Triclinic ZnInAlSe3Te from first principles

ZnInAlSe3Te was modelled from ZnGaAlSe3Te (P1) by replacing Ga by In.

How was it computed?
Our DFT code relaxed the cell in r2SCAN, with our DFT code's soft PAW datasets, plane waves to 500 eV, Gaussian smearing of 0.02 eV. That geometry also served for G0W0@r2SCAN (VASP). A copy was also relaxed with PBEsol (our DFT code).

Computing times, on virtual CPUs of a shared AMD EPYC server
Method | k-points | One run
r2SCAN (our DFT code) | 5×5×4 | 1.8 min on 1 CPU
PBEsol (our DFT code) | 5×5×4 | 75 s on 1 CPU
SCAN (VASP) | 5×5×4 | not given
r2SCAN0 (VASP) | 3×3×3 | not given
HSE06 (VASP) | 3×3×3 | not given
G0W0@r2SCAN (VASP) | 3×3×3 | not given
evGW@r2SCAN (VASP) | 2×2×2 | not given
One run is the wall time to compute the 7-atom cell from scratch, at fixed geometry with those k-points, plus any analysis of its bands, orbitals and charges, which differs between methods.

The G0W0@r2SCAN gap is rough, as its basis and k-mesh aren't fully converged. Spin-orbit coupling is left out of the properties listed below, though the crystal holds Te.

Where are the atoms?
The crystal is triclinic (P1). Its primitive cell in POSCAR format:
ZnInAlSe3Te
1.0
5.7128 0.0171 0.0082
-0.1009 5.7283 0.0081
-2.747 -2.7655 5.8662
Al Zn In Se Te
1 1 1 3 1
Direct
0.4841 0.5175 0.0029
0.9978 0.0023 0.0006
0.2269 0.7424 0.488
0.1049 0.6138 0.76
0.3818 0.3639 0.2415
0.8356 0.8875 0.2407
0.6358 0.1606 0.7327

What does the calculation predict?
Property | r2SCAN | G0W0@r2SCAN | PBEsol
Band gap (eV) | 1.76 | 2.46 | 1.15
Formation energy (eV/atom) | −0.777 | n/a | −0.591
Volume per atom (Å³) | 27.46 | n/a | 26.55
Mean static permittivity | 9.8 | n/a | n/a
Bulk modulus (GPa) | n/a | n/a | 37

In r2SCAN the gap is direct; the valence edge is mainly Te p and Se p. evGW@r2SCAN tends to overestimate gaps. The self-consistent evGW@r2SCAN in the program VASP gives a band gap of 2.64 eV. TM in the program VASP has no result, as its relaxation didn't settle in 14 steps.

What is known of its stability?
At 0 K, r2SCAN finds no imaginary vibration at the zone centre.